Computed properties of Y3Ni2Zn3 (P-62m)

Y3Ni2Zn3 was derived from Y3Rh2Ag3 (P-62m) by replacing Rh by Ni, then replacing Ag by Zn.

How was it computed?
The geometry is from r2SCAN (VASP, 500 eV cutoff) under symmetry constraints. Values from PBEsol (GPAW) and the machine-learned potential MACE-MPA-0 follow a separate relaxation.

Computing times, on virtual CPUs of a shared Intel Xeon server
Method | k-points | One run
r2SCAN (VASP) | 6×6×11 | not given
r2SCAN (GPAW) | 6×6×11 | 33 min on 8 CPUs
PBEsol (GPAW) | 6×6×11 | 23 min on 4 CPUs
MACE-MPA-0 | n/a | under 1 s on 1 CPU
PBEsol+DMFT (w2dynamics) | 10×6×6 | not given
One run is the wall time to compute the 8-atom cell from scratch, at fixed geometry with those k-points, plus any analysis of its bands, orbitals and charges, which differs between methods. DMFT's k-points and times are for primitive cells, which can have fewer atoms, and one run covers its bands and all the iterations of its loop.

The properties listed below are for a state with no moment on Ni. The density of states is a broadened average over interpolated bands, and can be 20% or more from the value at the Fermi level itself.

Where are the atoms?
The crystal is hexagonal (P-62m). Its primitive cell in extended XYZ format, in Å:
8
Lattice="-3.4819 6.0308 0 -3.4819 -6.0308 0 0 0 3.7083" pbc="T T T"
Y -1.414 2.449 0
Y -4.136 0 0
Y -1.414 -2.449 0
Ni -3.482 -2.01 1.854
Ni -3.482 2.01 1.854
Zn -2.66 4.607 1.854
Zn -1.644 0 1.854
Zn -2.66 -4.607 1.854

What is known of its stability?
At 0 K, MACE-MPA-0 finds no imaginary vibration in a supercell of 16 atoms.

What does the calculation predict?
Method | Formation energy (eV/atom) | Volume per atom (Å³) | Bulk modulus (GPa) | Density of states at E_F (states/eV per atom)
r2SCAN | −0.379 | 19.47 | n/a | 0.63
PBEsol | −0.381 | 18.79 | n/a | 0.63
MACE-MPA-0 | −0.389 | 19.75 | 69 | n/a

It has no band gap in r2SCAN. Dynamical mean-field theory (PBEsol+DMFT in w2dynamics; U = 8.5 eV and J = 0.93 eV on Ni d) describes the paramagnet at 600 K. Such results depend on U and J. The paramagnet is a Fermi liquid. It has a mass enhancement of 1.1 and no large unscreened d moment.